Hf5Co4Ni (P4/mmm)

The starting structure is that of Zr5Co4Ni (P4/mmm), with Zr replaced by Hf.

PBEsol: plane-wave DFT (VASP), gave the structure
PET-OMat-S: machine-learned potential, relaxed for itself
MS2: meta-GGA DFT (VASP), relaxed for itself
RPBE: plane-wave DFT (GPAW), at the PBEsol geometry

Computing times, on virtual CPUs of a shared server
Method | k-points | One run
PBEsol (VASP) | 10×10×2 | not given
RPBE (GPAW) | 10×10×2 | 5.9 min on 8 CPUs
MS2 (VASP) | 10×10×2 | not given
PET-OMat-S | n/a | under 1 s on 1 CPU
One run is the wall time to compute the 10-atom cell from scratch, at fixed geometry with those k-points, plus any analysis of its bands, orbitals and charges, which differs between methods.

The density of states is a broadened average over interpolated bands, and can be 20% or more from the value at the Fermi level itself. The spins were started parallel, and another order may lie lower. The k-mesh alone can make changes of about 3% in the density of states, so its trend here is hardly resolved.

The crystal is tetragonal (P4/mmm). Its primitive cell in POSCAR format:
Hf5Co4Ni
1.0
3.1037 0 0
0 3.1037 0
0 0 15.664
Co Ni Hf
4 1 5
Direct
0 0 0.2027
0 0 0.4007
0 0 0.5993
0 0 0.7973
0 0 0
0.5 0.5 0.1021
0.5 0.5 0.3008
0.5 0.5 0.5
0.5 0.5 0.6992
0.5 0.5 0.8979

At 0 K, PET-OMat-S finds it unstable, with imaginary vibration in a supercell of 40 atoms (down to 48i cm⁻¹).

Property | Method and value
Formation energy (eV/atom) | PBEsol gives −0.414, PET-OMat-S gives −0.403
Bulk modulus (GPa) | PET-OMat-S gives 144
Density of states within 0.4 eV of E_F (states/eV per atom) | PBEsol gives 0.93, MS2 gives 0.64, RPBE gives 0.85

Local-orbital PBEsol in the program CP2K has no result, as it didn't converge within the allowed steps.